Relaxed structures: Cd2Zn4SeTe5

In Cd2Zn4SeTe5, every Cd atom was replaced by Mg or Hg. Each began in the structure of Cd2Zn4SeTe5, and the atoms and the lattice relaxed within its symmetry.

Mg2Zn4SeTe5 (P3m1), relaxed in r2SCAN:
{"group": "P3m1", "cell": {"a": 4.341, "c": 21.463}, "sites": [["Mg", "1a", 0, 0, 0.7448], ["Mg", "1b", "1/3", "2/3", 0.9257], ["Se", "1a", 0, 0, 0.1307], ["Te", "1a", 0, 0, 0.6145], ["Te", "1b", "1/3", "2/3", 0.286], ["Te", "1b", "1/3", "2/3", 0.7959], ["Te", "1c", "2/3", "1/3", 0.4499], ["Te", "1c", "2/3", "1/3", 0.9761], ["Zn", "1a", 0, 0, 0.2451], ["Zn", "1b", "1/3", "2/3", 0.4091], ["Zn", "1c", "2/3", "1/3", 0.0993], ["Zn", "1c", "2/3", "1/3", 0.5729]]}

Mg2Zn4SeTe5 (P3m1), relaxed in PBEsol:
{"group": "P3m1", "cell": {"a": 4.308, "c": 21.376}, "sites": [["Mg", "1a", 0, 0, 0.7437], ["Mg", "1b", "1/3", "2/3", 0.9258], ["Se", "1a", 0, 0, 0.1312], ["Te", "1a", 0, 0, 0.6133], ["Te", "1b", "1/3", "2/3", 0.2862], ["Te", "1b", "1/3", "2/3", 0.796], ["Te", "1c", "2/3", "1/3", 0.4495], ["Te", "1c", "2/3", "1/3", 0.9775], ["Zn", "1a", 0, 0, 0.2455], ["Zn", "1b", "1/3", "2/3", 0.4089], ["Zn", "1c", "2/3", "1/3", 0.1003], ["Zn", "1c", "2/3", "1/3", 0.5721]]}

Mg2Zn4SeTe5 (P3m1), held on the lattice of Cd2Zn4SeTe5, relaxed in r2SCAN:
{"group": "P3m1", "cell": {"a": 4.366, "c": 21.581}, "sites": [["Mg", "1a", 0, 0, 0.7449], ["Mg", "1b", "1/3", "2/3", 0.9258], ["Se", "1a", 0, 0, 0.1308], ["Te", "1a", 0, 0, 0.6145], ["Te", "1b", "1/3", "2/3", 0.286], ["Te", "1b", "1/3", "2/3", 0.7959], ["Te", "1c", "2/3", "1/3", 0.4499], ["Te", "1c", "2/3", "1/3", 0.976], ["Zn", "1a", 0, 0, 0.2451], ["Zn", "1b", "1/3", "2/3", 0.4091], ["Zn", "1c", "2/3", "1/3", 0.0991], ["Zn", "1c", "2/3", "1/3", 0.5729]]}
